Computed properties of Pb3Te4 (C2/m)

This crystal was modelled from Sn3Te4 (C2/m) by replacing Sn by Pb.

Method
Our DFT code relaxed the cell in PBEsol, with our DFT code's soft PAW datasets, plane waves to 420 eV, Gaussian smearing of 0.1 eV. A copy was also relaxed with the machine-learned potential MACE-MPA-0, r2SCAN (VASP) and the hybrid HSE06 (our DFT code).

Computing times, on virtual CPUs of a shared AMD EPYC server
Method | k-points | One run
PBEsol (our DFT code) | 11×11×3 | 88 s on 1 CPU
r2SCAN (VASP) | 11×11×3 | not given
HSE06 (our DFT code) | 10×10×3 | 45 s on 12 CPUs
MACE-MPA-0 | n/a | under 1 s on 1 CPU
One run is the wall time to compute the 7-atom cell from scratch, at fixed geometry with those k-points, plus any analysis of its bands, orbitals and charges, which differs between methods.

Structure
The crystal is monoclinic, C2/m (No. 12), with a = 7.946 Å, b = 4.538 Å, c = 13.335 Å, β = 94.3°. Its sites are Pb 2a (0, 0, 0), 4i (0.409, 0, 0.2845); Te 4i (0.089, 0, 0.4124), 4i (0.691, 0, 0.1383).

Properties
Property | PBEsol | MACE-MPA-0 | r2SCAN | HSE06
Formation energy (eV/atom) | −0.235 | −0.305 | −0.369 | −0.331
Volume per atom (Å³) | 34.25 | 36.21 | 36.54 | 36.49
Bulk modulus (GPa) | 29 | 27 | n/a | n/a
Shear modulus (GPa) | 15 | 11 | n/a | n/a
Debye temperature from elasticity (K) | 141 | 123 | n/a | n/a
Highest TO phonon at Γ (cm⁻¹) | 146 | 149 | n/a | 182

It has no band gap in PBEsol. VdW-DF2 in the program VASP disagrees on the volume per atom, giving 41.18 Å³.

Stability
At 0 K, PBEsol finds no imaginary vibration at the zone centre, though MACE-MPA-0 finds a vibration that is very soft or unstable.